Relaxed structures: Ga4AlN4P

In Ga4AlN4P, every P atom was replaced by As or Sb. Each began in the structure of Ga4AlN4P, and the atoms and the lattice relaxed within its symmetry.

Ga4AlN4P (R3m), relaxed in r2SCAN:
{"group": "R3m", "cell": {"a": 3.28, "c": 41.095}, "sites": [["Al", "3a", 0, 0, 0.5906], ["Ga", "3a", 0, 0, 0.0093], ["Ga", "3a", 0, 0, 0.196], ["Ga", "3a", 0, 0, 0.4046], ["Ga", "3a", 0, 0, 0.8003], ["N", "3a", 0, 0, 0.0564], ["N", "3a", 0, 0, 0.2443], ["N", "3a", 0, 0, 0.4522], ["N", "3a", 0, 0, 0.848], ["P", "3a", 0, 0, 0.6482]]}

Ga4AlN4P (R3m), relaxed in HSE12s:
{"group": "R3m", "cell": {"a": 3.268, "c": 40.942}, "sites": [["Al", "3a", 0, 0, 0.5907], ["Ga", "3a", 0, 0, 0.0093], ["Ga", "3a", 0, 0, 0.1961], ["Ga", "3a", 0, 0, 0.4046], ["Ga", "3a", 0, 0, 0.8003], ["N", "3a", 0, 0, 0.0565], ["N", "3a", 0, 0, 0.2442], ["N", "3a", 0, 0, 0.4522], ["N", "3a", 0, 0, 0.848], ["P", "3a", 0, 0, 0.6481]]}

Ga4AlN4P (R3m), relaxed in HSE06:
{"group": "R3m", "cell": {"a": 3.28, "c": 41.069}, "sites": [["Al", "3a", 0, 0, 0.4092], ["Ga", "3a", 0, 0, 0.1997], ["Ga", "3a", 0, 0, 0.5954], ["Ga", "3a", 0, 0, 0.8039], ["Ga", "3a", 0, 0, 0.9908], ["N", "3a", 0, 0, 0.152], ["N", "3a", 0, 0, 0.5479], ["N", "3a", 0, 0, 0.7557], ["N", "3a", 0, 0, 0.9435], ["P", "3a", 0, 0, 0.3518]]}

Ga4AlN4As (R3m), relaxed in PBEsol:
{"group": "R3m", "cell": {"a": 3.244, "c": 42.539}, "sites": [["Al", "3a", 0, 0, 0.4126], ["As", "3a", 0, 0, 0.354], ["Ga", "3a", 0, 0, 0.1991], ["Ga", "3a", 0, 0, 0.593], ["Ga", "3a", 0, 0, 0.8052], ["Ga", "3a", 0, 0, 0.9865], ["N", "3a", 0, 0, 0.1531], ["N", "3a", 0, 0, 0.5471], ["N", "3a", 0, 0, 0.7584], ["N", "3a", 0, 0, 0.941]]}

Ga4AlN4As (R3m), relaxed in HSE12s:
{"group": "R3m", "cell": {"a": 3.281, "c": 41.602}, "sites": [["Al", "3a", 0, 0, 0.5886], ["As", "3a", 0, 0, 0.6475], ["Ga", "3a", 0, 0, 0.0117], ["Ga", "3a", 0, 0, 0.1951], ["Ga", "3a", 0, 0, 0.4059], ["Ga", "3a", 0, 0, 0.8005], ["N", "3a", 0, 0, 0.058], ["N", "3a", 0, 0, 0.2427], ["N", "3a", 0, 0, 0.4527], ["N", "3a", 0, 0, 0.8475]]}

Ga4AlN4As (R3m), relaxed in HSE06:
{"group": "R3m", "cell": {"a": 3.295, "c": 41.707}, "sites": [["Al", "3a", 0, 0, 0.4113], ["As", "3a", 0, 0, 0.3525], ["Ga", "3a", 0, 0, 0.1996], ["Ga", "3a", 0, 0, 0.5942], ["Ga", "3a", 0, 0, 0.8049], ["Ga", "3a", 0, 0, 0.9884], ["N", "3a", 0, 0, 0.1525], ["N", "3a", 0, 0, 0.5474], ["N", "3a", 0, 0, 0.7572], ["N", "3a", 0, 0, 0.9421]]}

Ga4AlN4Sb (R3m), unstable to distortion according to a learned potential, relaxed in PBEsol:
{"group": "R3m", "cell": {"a": 3.149, "c": 49.077}, "sites": [["Al", "3a", 0, 0, 0.5758], ["Ga", "3a", 0, 0, 0.0299], ["Ga", "3a", 0, 0, 0.1901], ["Ga", "3a", 0, 0, 0.4171], ["Ga", "3a", 0, 0, 0.8036], ["N", "3a", 0, 0, 0.0708], ["N", "3a", 0, 0, 0.2303], ["N", "3a", 0, 0, 0.457], ["N", "3a", 0, 0, 0.8434], ["Sb", "3a", 0, 0, 0.6319]]}

Ga4AlN4Sb (R3m), unstable to distortion according to a learned potential, relaxed in HSE12s:
{"group": "R3m", "cell": {"a": 3.141, "c": 49.403}, "sites": [["Al", "3a", 0, 0, 0.4251], ["Ga", "3a", 0, 0, 0.1962], ["Ga", "3a", 0, 0, 0.5821], ["Ga", "3a", 0, 0, 0.8102], ["Ga", "3a", 0, 0, 0.9686], ["N", "3a", 0, 0, 0.1567], ["N", "3a", 0, 0, 0.5426], ["N", "3a", 0, 0, 0.7705], ["N", "3a", 0, 0, 0.9283], ["Sb", "3a", 0, 0, 0.3697]]}

Ga4AlN4Sb (R3m), unstable to distortion according to a learned potential, relaxed in HSE06:
{"group": "R3m", "cell": {"a": 3.151, "c": 49.446}, "sites": [["Al", "3a", 0, 0, 0.5752], ["Ga", "3a", 0, 0, 0.031], ["Ga", "3a", 0, 0, 0.1899], ["Ga", "3a", 0, 0, 0.4177], ["Ga", "3a", 0, 0, 0.8038], ["N", "3a", 0, 0, 0.0714], ["N", "3a", 0, 0, 0.2297], ["N", "3a", 0, 0, 0.4573], ["N", "3a", 0, 0, 0.8433], ["Sb", "3a", 0, 0, 0.6306]]}
